Relaxed structures: Mn3Ga

Films of Mn3Ga with (0001) faces were cut to different thicknesses. Each has the bulk's composition, and bare surfaces. The in-plane lattice was held at the bulk's, and all atoms relaxed.

The (0001) surface of Mn3Ga (P63/mmc), 4.2 Å film, relaxed in PBE (VASP) (doubtful):
8
Lattice="5.1439 0 0 -2.572 4.4548 0 0 0 15.0875" pbc="T T F"
Ga 0 2.97 6.27
Mn 1.18 0.681 6.61
Mn 3.964 0.681 6.61
Mn 2.572 3.092 6.61
Mn 0 1.363 8.477
Mn -1.392 3.773 8.477
Mn 1.392 3.773 8.477
Ga 2.572 1.485 8.818

The (0001) surface of Mn3Ga (P63/mmc), 6.3 Å film, spin-polarized, not the ground state, relaxed in PBE (VASP) (doubtful):
12
Lattice="5.1439 0 0 -2.572 4.4548 0 0 0 17.1749" pbc="T T F"
Ga 0 2.97 6.149
Mn 1.253 0.724 6.57
Mn 3.891 0.724 6.57
Mn 2.572 3.007 6.57
Ga 2.572 1.485 8.587
Mn 0 1.58 8.587
Mn -1.203 3.665 8.587
Mn 1.203 3.665 8.587
Mn 1.253 0.724 10.605
Mn 3.891 0.724 10.605
Mn 2.572 3.007 10.605
Ga 0 2.97 11.026
